Relaxed structures: Na6ZnSn2

Biaxial strain was applied to Na6ZnSn2 in the (010) plane. Positive strain is tensile. The atoms and the rest of the lattice relaxed, so that the only stress is the imposed one.

Na6ZnSn2 (C2/m), +1.2% biaxial strain in the (010) plane, relaxed in PBEsol (GPAW):
{"group": "C2/m", "cell": {"a": 10.108, "b": 5.408, "c": 9.35, "beta": 98.22}, "sites": [["Na", "4i", 0.0295, 0.5, 0.725], ["Na", "4i", 0.175, 0, 0.5914], ["Na", "4i", 0.2036, 0.5, 0.0668], ["Sn", "4i", 0.1458, 0, 0.2489], ["Zn", "2a", 0, 0, 0]]}

Na6ZnSn2 (C2/m), +2.4% biaxial strain in the (010) plane, relaxed in PBEsol (GPAW):
{"group": "C2/m", "cell": {"a": 10.228, "b": 5.386, "c": 9.46, "beta": 98.22}, "sites": [["Na", "4i", 0.0312, 0.5, 0.7307], ["Na", "4i", 0.1765, 0, 0.5888], ["Na", "4i", 0.2067, 0.5, 0.0704], ["Sn", "4i", 0.1452, 0, 0.2469], ["Zn", "2a", 0, 0, 0]]}

Na6ZnSn2 (C2/m), +3.6% biaxial strain in the (010) plane, relaxed in PBEsol (GPAW):
{"group": "C2/m", "cell": {"a": 10.348, "b": 5.364, "c": 9.571, "beta": 98.22}, "sites": [["Na", "4i", 0.0324, 0.5, 0.7363], ["Na", "4i", 0.1778, 0, 0.5866], ["Na", "4i", 0.2098, 0.5, 0.0736], ["Sn", "4i", 0.1447, 0, 0.2449], ["Zn", "2a", 0, 0, 0]]}

Na6ZnSn2 (C2/m), +3.6% biaxial strain in the (010) plane, other dimensions held, relaxed in PBEsol (GPAW):
{"group": "C2/m", "cell": {"a": 10.348, "b": 5.431, "c": 9.571, "beta": 98.22}, "sites": [["Na", "4i", 0.0319, 0.5, 0.7358], ["Na", "4i", 0.1772, 0, 0.5863], ["Na", "4i", 0.2107, 0.5, 0.0738], ["Sn", "4i", 0.1449, 0, 0.2446], ["Zn", "2a", 0, 0, 0]]}
